Relaxed structures: Co2FeSi

In Co2FeSi, one Co atom in 16 was replaced by Li, Cd or In. All runs used one cell of 32 atoms, in which the atoms and the lattice relaxed.

Li substituting for Co in Co2FeSi (Fm-3m), 1 in 16, spin-polarized, relaxed in PBEsol:
{"group": "F-43m", "cell": {"a": 11.098}, "sites": [["Co", "4b", 0, 0, 0.5], ["Co", "4c", 0.25, 0.25, 0.25], ["Co", "4d", 0.25, 0.25, 0.75], ["Co", "24f", 0, 0, 0.2492], ["Co", "24g", 0.0001, 0.25, 0.75], ["Fe", "16e", 0.1243, 0.1243, 0.6243], ["Fe", "16e", 0.1244, 0.1244, 0.1244], ["Li", "4a", 0, 0, 0], ["Si", "16e", 0.1249, 0.1249, 0.3751], ["Si", "16e", 0.1265, 0.1265, 0.8735]]}

Li substituting for Co in Co2FeSi (Fm-3m), 1 in 16, spin-polarized, relaxed in HSE06:
{"group": "F-43m", "cell": {"a": 11.231}, "sites": [["Co", "4b", 0, 0, 0.5], ["Co", "4c", 0.25, 0.25, 0.25], ["Co", "4d", 0.25, 0.25, 0.75], ["Co", "24f", 0, 0, 0.2494], ["Co", "24g", 0.0003, 0.25, 0.75], ["Fe", "16e", 0.1243, 0.1243, 0.1243], ["Fe", "16e", 0.1245, 0.1245, 0.6245], ["Li", "4a", 0, 0, 0], ["Si", "16e", 0.1253, 0.1253, 0.3747], ["Si", "16e", 0.1266, 0.1266, 0.8734]]}

Cd substituting for Co in Co2FeSi (Fm-3m), 1 in 16, spin-polarized, relaxed in PBEsol:
{"group": "F-43m", "cell": {"a": 11.201}, "sites": [["Cd", "4a", 0, 0, 0], ["Co", "4b", 0, 0, 0.5], ["Co", "4c", 0.25, 0.25, 0.25], ["Co", "4d", 0.25, 0.25, 0.75], ["Co", "24f", 0, 0, 0.2498], ["Co", "24g", 0.0013, 0.25, 0.75], ["Fe", "16e", 0.1229, 0.1229, 0.6229], ["Fe", "16e", 0.1304, 0.1304, 0.1304], ["Si", "16e", 0.1243, 0.1243, 0.3757], ["Si", "16e", 0.1324, 0.1324, 0.8676]]}

Cd substituting for Co in Co2FeSi (Fm-3m), 1 in 16, spin-polarized, relaxed in HSE06 (doubtful):
{"group": "F-43m", "cell": {"a": 11.418}, "sites": [["Cd", "4a", 0, 0, 0], ["Co", "4b", 0, 0, 0.5], ["Co", "4c", 0.25, 0.25, 0.25], ["Co", "4d", 0.25, 0.25, 0.75], ["Co", "24f", 0, 0, 0.2482], ["Co", "24g", 0.0006, 0.25, 0.75], ["Fe", "16e", 0.1239, 0.1239, 0.6239], ["Fe", "16e", 0.1322, 0.1322, 0.1322], ["Si", "16e", 0.1234, 0.1234, 0.3766], ["Si", "16e", 0.1331, 0.1331, 0.8669]]}

In substituting for Co in Co2FeSi (Fm-3m), 1 in 16, spin-polarized, relaxed in PBEsol:
{"group": "F-43m", "cell": {"a": 11.218}, "sites": [["Co", "4b", 0, 0, 0.5], ["Co", "4c", 0.25, 0.25, 0.25], ["Co", "4d", 0.25, 0.25, 0.75], ["Co", "24f", 0, 0, 0.2484], ["Co", "24g", 0.0014, 0.25, 0.75], ["Fe", "16e", 0.1222, 0.1222, 0.6222], ["Fe", "16e", 0.1309, 0.1309, 0.1309], ["In", "4a", 0, 0, 0], ["Si", "16e", 0.1243, 0.1243, 0.3757], ["Si", "16e", 0.1343, 0.1343, 0.8657]]}

In substituting for Co in Co2FeSi (Fm-3m), 1 in 16, spin-polarized, relaxed in HSE06:
{"group": "F-43m", "cell": {"a": 11.391}, "sites": [["Co", "4b", 0, 0, 0.5], ["Co", "4c", 0.25, 0.25, 0.25], ["Co", "4d", 0.25, 0.25, 0.75], ["Co", "24f", 0, 0, 0.2497], ["Co", "24g", 0.0012, 0.25, 0.75], ["Fe", "16e", 0.1236, 0.1236, 0.6236], ["Fe", "16e", 0.1303, 0.1303, 0.1303], ["In", "4a", 0, 0, 0], ["Si", "16e", 0.1246, 0.1246, 0.3754], ["Si", "16e", 0.1336, 0.1336, 0.8664]]}
